Computed properties of ZnAg5 (P4/mmm)

ZnAg5 was derived from AuAg5 (P4/mmm) by replacing Au by Zn.

How was it computed?
Our DFT code relaxed the cell in r2SCAN, with our DFT code's soft PAW datasets, plane waves to 500 eV, Gaussian smearing of 0.1 eV. A copy was also relaxed with PBEsol (our DFT code).

Computing times, on virtual CPUs of a shared AMD EPYC server
Method | k-points | One run
r2SCAN (our DFT code) | 14×14×3 | 33 s on 1 CPU
PBEsol (our DFT code) | 14×14×3 | 31 s on 1 CPU
rSCAN (GPAW) | 14×14×3 | not given
mBEEF (VASP) | 14×14×3 | not given
HSE06 (our DFT code) | 11×11×3 | 40 s on 6 CPUs
One run is the wall time to compute the 6-atom cell from scratch, at fixed geometry with those k-points, plus any analysis of its bands, orbitals and charges, which differs between methods.

The plasma energy is the unscreened one, from the bands' slopes on the Fermi surface, which was sampled on a fine grid of its own, and not on the k-mesh. It is not the plasmon's energy, which is shifted by transitions between bands. Among metals that have been measured, Drude fits to optical data mostly come within 10% of such values for simple and noble metals. They are up to about 40% lower for transition metals and their compounds, and lower still for strongly correlated ones. The mean over directions is a root mean square. The resistivity is only the part that phonons cause in a perfect, ordered crystal, by the Boltzmann equation with harmonic phonons and no thermal expansion. In tests, half of 74 compounds measured 1.1 to 2 times r2SCAN's value, or 1.2 to 2.1 times PBEsol's, in part from their defects. A quarter measured more, carbides often several times as much, and a few about a third less than was computed. The mean over directions is the inverse of the mean conductivity, and is near a polycrystal's value.

Where are the atoms?
The crystal is tetragonal (P4/mmm). Its primitive cell in POSCAR format:
ZnAg5
1.0
2.9107 0 0
0 2.9107 0
0 0 11.8353
Ag Zn
5 1
Direct
0 0 0
0 0 0.3465
0 0 0.6535
0.5 0.5 0.1723
0.5 0.5 0.8277
0.5 0.5 0.5

What is known of its stability?
At 0 K, r2SCAN finds no imaginary vibration in a supercell of 192 atoms.

What does the calculation predict?
Method | Formation energy (eV/atom) | Volume per atom (Å³) | Resistivity from phonons at 300 K (mean over directions), in μΩ cm | Drude plasma energy (mean over directions), in eV
r2SCAN | −0.011 | 16.71 | 3.34 | 8.58
PBEsol | −0.024 | 16.17 | 3.07 | 8.48

It has no band gap in r2SCAN. It has none in HSE06 either.